Relaxed structures: C10H8Br2F2Sb2Pt

In C10H8Br2F2Sb2Pt, every Pt atom was replaced by Ni or Pd. Each began in the structure of C10H8Br2F2Sb2Pt, and the atoms and the lattice relaxed within its symmetry.

C10H8Br2F2Sb2Pt (P-1), relaxed in rVV10:
{"group": "P-1", "cell": {"a": 4.009, "b": 8.725, "c": 9.814, "alpha": 95.64, "beta": 90.82, "gamma": 94.43}, "sites": [["Br", "2i", 0.1431, 0.2342, 0.4137], ["C", "2i", 0.3288, 0.2587, 0.601], ["C", "2i", 0.3553, 0.6291, 0.1159], ["C", "2i", 0.3834, 0.4129, 0.6589], ["C", "2i", 0.3957, 0.1239, 0.6542], ["C", "2i", 0.4643, 0.5378, 0.2126], ["F", "2i", 0.046, 0.8073, 0.8699], ["H", "2i", 0.242, 0.5775, 0.0191], ["H", "2i", 0.3065, 0.5027, 0.5984], ["H", "2i", 0.3321, 0.011, 0.599], ["H", "2i", 0.4231, 0.4124, 0.1886], ["Pt", "1a", 0, 0, 0], ["Sb", "2i", 0.446, 0.8661, 0.1424]]}

C10H8Br2F2Sb2Ni (P-1), held on the lattice of C10H8Br2F2Sb2Pt, spin-polarized, relaxed in rVV10:
{"group": "P-1", "cell": {"a": 4.01, "b": 8.725, "c": 9.814, "alpha": 95.65, "beta": 90.82, "gamma": 94.42}, "sites": [["Br", "2i", 0.1433, 0.239, 0.4087], ["C", "2i", 0.3199, 0.2594, 0.5979], ["C", "2i", 0.366, 0.1238, 0.6531], ["C", "2i", 0.374, 0.6369, 0.116], ["C", "2i", 0.3867, 0.4125, 0.6572], ["C", "2i", 0.4643, 0.5419, 0.2126], ["F", "2i", 0.021, 0.819, 0.8873], ["H", "2i", 0.2562, 0.5871, 0.0194], ["H", "2i", 0.2974, 0.0124, 0.5959], ["H", "2i", 0.3225, 0.5048, 0.597], ["H", "2i", 0.4134, 0.4169, 0.1877], ["Ni", "1a", 0, 0, 0], ["Sb", "2i", 0.4641, 0.8759, 0.1436]]}
